Relaxed structures: NaMnCl3

In NaMnCl3, a fraction x of the Na atoms was replaced by Li. Every composition used one cell of 10 atoms with 2 of these sites, and the atoms and the lattice relaxed.

NaMnCl3 (R-3), spin-polarized, relaxed in PBEsol (VASP):
{"group": "R-3", "cell": {"a": 6.523, "c": 18.498}, "sites": [["Cl", "18f", 0.0095, 0.6344, 0.9229], ["Mn", "6c", 0, 0, 0.3397], ["Na", "6c", 0, 0, 0.1455]]}

NaMnCl3 (R-3), spin-polarized, relaxed in LDA (our DFT code):
{"group": "R-3", "cell": {"a": 6.399, "c": 18.013}, "sites": [["Cl", "18f", 0.0092, 0.6364, 0.922], ["Mn", "6c", 0, 0, 0.34], ["Na", "6c", 0, 0, 0.1465]]}

NaMnCl3 (R-3), spin-polarized, relaxed in r2SCAN+rVV10 (our DFT code):
{"group": "R-3", "cell": {"a": 6.533, "c": 18.414}, "sites": [["Cl", "18f", 0.0101, 0.3696, 0.9219], ["Mn", "6c", 0, 0, 0.3404], ["Na", "6c", 0, 0, 0.1476]]}

NaLiMn2Cl6 (R3), spin-polarized, relaxed in LDA (our DFT code):
{"group": "R3", "cell": {"a": 6.307, "c": 17.357}, "sites": [["Cl", "9b", 0.002, 0.6801, 0.2539], ["Cl", "9b", 0.0508, 0.3458, 0.4153], ["Li", "3a", 0, 0, 0.8512], ["Mn", "3a", 0, 0, 0.3398], ["Mn", "3a", 0, 0, 0.6564], ["Na", "3a", 0, 0, 0.1448]]}

NaLiMn2Cl6 (R3), spin-polarized, relaxed in r2SCAN+rVV10 (our DFT code):
{"group": "R3", "cell": {"a": 6.446, "c": 17.814}, "sites": [["Cl", "9b", 0.0019, 0.6806, 0.2535], ["Cl", "9b", 0.0461, 0.3464, 0.4147], ["Li", "3a", 0, 0, 0.8525], ["Mn", "3a", 0, 0, 0.3403], ["Mn", "3a", 0, 0, 0.6566], ["Na", "3a", 0, 0, 0.1459]]}

LiMnCl3 (R-3), spin-polarized, relaxed in LDA (our DFT code):
{"group": "R-3", "cell": {"a": 6.174, "c": 16.948}, "sites": [["Cl", "18f", 0.0063, 0.688, 0.2503], ["Li", "6c", 0, 0, 0.1505], ["Mn", "6c", 0, 0, 0.3435]]}

LiMnCl3 (R-3), spin-polarized, relaxed in r2SCAN+rVV10 (our DFT code):
{"group": "R-3", "cell": {"a": 6.321, "c": 17.406}, "sites": [["Cl", "18f", 0.0057, 0.6877, 0.2506], ["Li", "6c", 0, 0, 0.1488], ["Mn", "6c", 0, 0, 0.3433]]}
